Relaxed structures: P

In pure P, one P atom in 24 was replaced by S, As or Se. All runs used one cell of 24 atoms, in which the atoms and the lattice relaxed.

S substituting for P in P (Cmce), 1 in 24, relaxed in PBE+D3(BJ) (VASP):
24
Lattice="-4.9449 5.1916 -4.198 -4.9449 5.1096 4.0936 4.9449 5.1096 4.0936" pbc="T T T"
P -4.974 6.298 -1.909
S -3.297 6.355 -0.53
P -0.025 4.062 0.24
P -8.242 9.194 0.174
P -4.946 9.221 0.204
P -1.647 9.221 0.204
P -3.297 3.8 0.332
P 1.648 4.071 1.705
P -6.61 9.206 1.679
P -3.297 9.202 1.691
P 0.017 9.206 1.679
P -1.657 4.034 1.762
P -6.564 11.407 2.184
P -4.923 6.218 2.329
P -1.67 6.218 2.329
P 1.648 6.228 2.324
P -3.297 11.367 2.298
P -3.297 6.193 3.827
P -0.002 6.21 3.81
P 3.298 6.21 3.81
P -4.974 11.347 3.77
P -1.619 11.347 3.77
P -1.624 9.171 4.334
P 0.009 9.144 5.855

S substituting for P in P (Cmce), 1 in 24, relaxed in LDA (CP2K):
24
Lattice="-4.937 5.163 -4.1618 -4.937 5.1075 4.0905 4.937 5.1075 4.0905" pbc="T T T"
P -4.967 6.267 -1.88
S -3.291 6.287 -0.477
P -8.228 9.166 0.208
P -4.938 9.183 0.234
P -1.645 9.183 0.234
P -3.291 3.848 0.313
P -0.015 4.05 0.251
P 1.646 4.056 1.728
P -6.598 9.174 1.71
P -3.291 9.175 1.719
P 0.015 9.174 1.71
P -1.653 4.036 1.758
P -6.553 11.375 2.211
P -4.919 6.215 2.331
P -1.663 6.215 2.331
P 1.646 6.219 2.335
P -3.291 11.349 2.3
P -3.291 6.191 3.824
P -0.004 6.202 3.817
P 3.295 6.202 3.817
P -4.957 11.332 3.782
P -1.626 11.332 3.782
P -1.631 9.158 4.342
P 0.008 9.144 5.849

As substituting for P in P (Cmce), 1 in 24, relaxed in PBE+D3(BJ) (VASP):
24
Lattice="-4.9984 5.1045 -4.1857 -4.9984 5.1244 4.2105 4.9984 5.1244 4.2105" pbc="T T T"
P -5.061 6.199 -1.846
As -3.332 6.32 -0.256
P -0.01 4.032 0.328
P -8.331 9.145 0.337
P -4.994 9.149 0.33
P -1.671 9.149 0.33
P -3.332 4.008 0.364
P -1.659 4.022 1.831
P 1.666 4.044 1.793
P -3.332 9.14 1.813
P -6.659 9.155 1.812
P -0.006 9.155 1.812
P -5.002 6.185 2.439
P -1.663 6.185 2.439
P 1.666 6.199 2.412
P -6.602 11.323 2.364
P -3.332 11.293 2.437
P -3.332 6.198 3.915
P 0.012 6.207 3.904
P 3.321 6.207 3.904
P -4.995 11.311 3.893
P -1.669 11.311 3.893
P -1.656 9.157 4.538
P -0.007 9.147 6.041

As substituting for P in P (Cmce), 1 in 24, relaxed in LDA (CP2K):
24
Lattice="-4.9807 5.1119 -4.1869 -4.9807 5.1291 4.2083 4.9807 5.1291 4.2083" pbc="T T T"
P -5.04 6.205 -1.842
As -3.32 6.324 -0.257
P -0.009 4.04 0.328
P -8.301 9.158 0.336
P -4.978 9.161 0.329
P -1.663 9.161 0.329
P -3.32 4.021 0.358
P -1.654 4.028 1.824
P 1.66 4.051 1.792
P -6.637 9.169 1.809
P -3.32 9.151 1.807
P -0.004 9.169 1.809
P -4.983 6.187 2.435
P -1.658 6.187 2.435
P 1.66 6.203 2.414
P -6.582 11.334 2.366
P -3.32 11.301 2.433
P -3.32 6.201 3.908
P 0.009 6.21 3.9
P 3.312 6.21 3.9
P -4.978 11.321 3.887
P -1.663 11.321 3.887
P -1.651 9.169 4.536
P -0.006 9.157 6.032

Se substituting for P in P (Cmce), 1 in 24, relaxed in PBE+D3(BJ) (VASP):
24
Lattice="-5.0109 5.1226 -4.0745 -5.0109 5.1256 4.066 5.0109 5.1256 4.066" pbc="T T T"
P -5.115 6.236 -1.888
Se -3.341 6.343 -0.323
P -3.341 3.892 0.336
P -0.008 4.032 0.276
P -8.352 9.14 0.267
P -5.005 9.149 0.276
P -1.676 9.149 0.276
P -1.664 4.028 1.788
P 1.67 4.064 1.757
P -6.684 9.156 1.76
P -3.341 9.154 1.763
P 0.002 9.156 1.76
P -6.577 11.362 2.178
P -5.004 6.215 2.333
P -1.677 6.215 2.333
P 1.67 6.237 2.324
P -3.341 11.337 2.297
P -3.341 6.203 3.817
P 0.002 6.22 3.814
P 3.339 6.22 3.814
P -5.008 11.333 3.769
P -1.673 11.333 3.769
P -1.662 9.158 4.342
P -0.006 9.154 5.854

Se substituting for P in P (Cmce), 1 in 24, relaxed in LDA (CP2K):
24
Lattice="-4.987 5.1274 -4.0935 -4.987 5.13 4.0844 4.987 5.13 4.0844" pbc="T T T"
P -5.089 6.24 -1.895
Se -3.325 6.342 -0.317
P -3.325 3.906 0.34
P -0.008 4.042 0.279
P -8.312 9.155 0.272
P -4.982 9.161 0.281
P -1.667 9.161 0.281
P -1.654 4.03 1.792
P 1.662 4.073 1.761
P -6.652 9.169 1.764
P -3.325 9.157 1.767
P 0.003 9.169 1.764
P -6.548 11.37 2.19
P -4.98 6.212 2.345
P -1.669 6.212 2.345
P 1.662 6.242 2.341
P -3.325 11.337 2.31
P -3.325 6.207 3.828
P 0 6.223 3.83
P 3.325 6.223 3.83
P -4.984 11.344 3.779
P -1.665 11.344 3.779
P -1.655 9.172 4.364
P -0.009 9.16 5.877
